Relaxed structures: LaGaAl

In LaGaAl, every Ga atom was replaced by Zn or Ge. Each began in the structure of LaGaAl, and the atoms and the lattice relaxed within its symmetry.

LaGaAl (P-6m2), relaxed in WC (GPAW):
{"group": "P-6m2", "cell": {"a": 4.362, "c": 4.366}, "sites": [["Al", "1f", "2/3", "1/3", 0.5], ["Ga", "1d", "1/3", "2/3", 0.5], ["La", "1a", 0, 0, 0]]}

LaGaAl (P-6m2), relaxed in vdW-DF3-opt1 (Quantum ESPRESSO):
{"group": "P-6m2", "cell": {"a": 4.344, "c": 4.4}, "sites": [["Al", "1f", "2/3", "1/3", 0.5], ["Ga", "1d", "1/3", "2/3", 0.5], ["La", "1a", 0, 0, 0]]}

LaGaAl (P-6m2), relaxed in r2SCAN (our DFT code):
{"group": "P-6m2", "cell": {"a": 4.354, "c": 4.513}, "sites": [["Al", "1f", "2/3", "1/3", 0.5], ["Ga", "1d", "1/3", "2/3", 0.5], ["La", "1a", 0, 0, 0]]}

LaGaAl (P-6m2), relaxed in HSE06 (our DFT code):
{"group": "P-6m2", "cell": {"a": 4.364, "c": 4.484}, "sites": [["Al", "1f", "2/3", "1/3", 0.5], ["Ga", "1d", "1/3", "2/3", 0.5], ["La", "1a", 0, 0, 0]]}

LaGaAl (P-6m2), relaxed in LDA (CP2K):
{"group": "P-6m2", "cell": {"a": 4.296, "c": 4.352}, "sites": [["Al", "1f", "2/3", "1/3", 0.5], ["Ga", "1d", "1/3", "2/3", 0.5], ["La", "1a", 0, 0, 0]]}

LaZnAl (P-6m2), unstable to distortion according to a learned potential, relaxed in PBEsol (our DFT code):
{"group": "P-6m2", "cell": {"a": 4.571, "c": 3.804}, "sites": [["Al", "1f", "2/3", "1/3", 0.5], ["La", "1a", 0, 0, 0], ["Zn", "1d", "1/3", "2/3", 0.5]]}

LaZnAl (P-6m2), unstable to distortion according to a learned potential, relaxed in WC (GPAW):
{"group": "P-6m2", "cell": {"a": 4.574, "c": 3.808}, "sites": [["Al", "1f", "2/3", "1/3", 0.5], ["La", "1a", 0, 0, 0], ["Zn", "1d", "1/3", "2/3", 0.5]]}

LaZnAl (P-6m2), unstable to distortion according to a learned potential, relaxed in r2SCAN (our DFT code):
{"group": "P-6m2", "cell": {"a": 4.592, "c": 3.942}, "sites": [["Al", "1f", "2/3", "1/3", 0.5], ["La", "1a", 0, 0, 0], ["Zn", "1d", "1/3", "2/3", 0.5]]}

LaZnAl (P-6m2), unstable to distortion according to a learned potential, relaxed in HSE06 (our DFT code):
{"group": "P-6m2", "cell": {"a": 4.63, "c": 3.889}, "sites": [["Al", "1f", "2/3", "1/3", 0.5], ["La", "1a", 0, 0, 0], ["Zn", "1d", "1/3", "2/3", 0.5]]}

LaGeAl (P-6m2), relaxed in vdW-DF3-opt1 (Quantum ESPRESSO):
{"group": "P-6m2", "cell": {"a": 4.29, "c": 4.336}, "sites": [["Al", "1f", "2/3", "1/3", 0.5], ["Ge", "1d", "1/3", "2/3", 0.5], ["La", "1a", 0, 0, 0]]}

LaGeAl (P-6m2), relaxed in HSE06 (our DFT code):
{"group": "P-6m2", "cell": {"a": 4.289, "c": 4.411}, "sites": [["Al", "1f", "2/3", "1/3", 0.5], ["Ge", "1d", "1/3", "2/3", 0.5], ["La", "1a", 0, 0, 0]]}

LaGeAl (P-6m2), relaxed in LDA (CP2K):
{"group": "P-6m2", "cell": {"a": 4.234, "c": 4.312}, "sites": [["Al", "1f", "2/3", "1/3", 0.5], ["Ge", "1d", "1/3", "2/3", 0.5], ["La", "1a", 0, 0, 0]]}
